Relaxed structures: MoNi2

The outermost plane of Ni on both faces of a (001) film of MoNi2 was replaced by Si, Co or Pt. The film has 6 atoms in its cell. They relaxed, at the in-plane lattice that an earlier step gave it.

A (001) film of MoNi2, about 11 Å thick, relaxed in PBEsol (GPAW):
6
Lattice="2.5855 0 0 0 2.5855 0 0 0 22.0789" pbc="T T F"
Ni 0 0 6.585
Mo 1.293 1.293 8.354
Ni 0 0 10.208
Ni 1.293 1.293 11.871
Mo 0 0 13.725
Ni 1.293 1.293 15.494

A (001) film of MoNi2, about 11 Å thick, with Si for the outermost Ni, relaxed in PBEsol (GPAW):
6
Lattice="2.5855 0 0 0 2.5855 0 0 0 21.9093" pbc="T T F"
Si 0 0 6.24
Mo 1.293 1.293 8.309
Ni 0 0 10.105
Ni 1.293 1.293 11.805
Mo 0 0 13.6
Si 1.293 1.293 15.67

A (001) film of MoNi2, about 11 Å thick, with Co for the outermost Ni, spin-polarized, relaxed in PBEsol (GPAW):
6
Lattice="2.5855 0 0 0 2.5855 0 0 0 21.9093" pbc="T T F"
Co 0 0 6.522
Mo 1.293 1.293 8.255
Ni 0 0 10.123
Ni 1.293 1.293 11.786
Mo 0 0 13.655
Co 1.293 1.293 15.388

A (001) film of MoNi2, about 11 Å thick, with Pt for the outermost Ni, relaxed in PBEsol (GPAW):
6
Lattice="2.5855 0 0 0 2.5855 0 0 0 21.9093" pbc="T T F"
Pt 0 0 6.287
Mo 1.293 1.293 8.306
Ni 0 0 10.109
Ni 1.293 1.293 11.8
Mo 0 0 13.603
Pt 1.293 1.293 15.622
